Monoclinic Rb3TlLa2In2O8 from first principles

Rb3TlLa2In2O8 was derived from K2LaYO4 (P2/m) by replacing K by Rb, then replacing Y by In, then replacing 25% of the Rb by Tl in an ordered pattern.

HSE06: hybrid DFT (VASP), gave the structure
r2SCAN: meta-GGA DFT (VASP), relaxed for itself
MACE-MPA-0: machine-learned potential, relaxed for itself

Computing times, on virtual CPUs of a shared Intel Xeon server
Method | k-points | One run
HSE06 (VASP) | 2×2×2 | 11 min on 16 CPUs
r2SCAN (VASP) | 5×5×4 | 4.7 min on 12 CPUs
MACE-MPA-0 | n/a | under 1 s on 1 CPU
One run is the wall time to compute the 16-atom cell from scratch, at fixed geometry with those k-points, plus any analysis of its bands, orbitals and charges, which differs between methods. Semilocal runs correct the energies, forces and stresses of HSE06 (VASP) for a coarse k-mesh, and a single run's time leaves them out.

A machine-learned potential finds that this structure, once disturbed, distorts and gains at least 14 meV per atom. Spin-orbit coupling is left out of the properties listed below, though the crystal holds Tl. The HSE06 k-mesh is coarse, which can put its gap about 0.05 eV off.

Property | Method and value
Band gap (eV) | HSE06 gives 2.88, r2SCAN gives 2.22
Formation energy (eV/atom) | HSE06 gives −1.964, r2SCAN gives −2.161, MACE-MPA-0 gives −2.038
Volume per atom (Å³) | HSE06 gives 17.59, r2SCAN gives 17.60, MACE-MPA-0 gives 18.21
Bulk modulus (GPa) | MACE-MPA-0 gives 70
Harmonic-mean hole mass (m_e) | r2SCAN gives 0.90

In HSE06 the gap is indirect; the valence edge is mainly O p; the conduction edge is mainly In s and Tl p.

At 0 K, MACE-MPA-0 finds it unstable, with imaginary vibration at the zone centre (down to 83i cm⁻¹).

{"space_group": "C2/m (No. 12)", "abc_angstrom": [12.173, 7.135, 7.619], "angles": [90, 121.71, 90], "sites": [["O", "4i", 0.2161, 0, 0.6777], ["O", "4i", 0.2843, 0, 0.3212], ["O", "8j", 0.0146, 0.2491, 0.3199], ["Tl", "2a", 0, 0, 0], ["Rb", "2b", 0, 0.5, 0], ["Rb", "4e", 0.25, 0.25, 0], ["In", "2c", 0, 0, 0.5], ["In", "2d", 0, 0.5, 0.5], ["La", "4f", 0.25, 0.25, 0.5]]}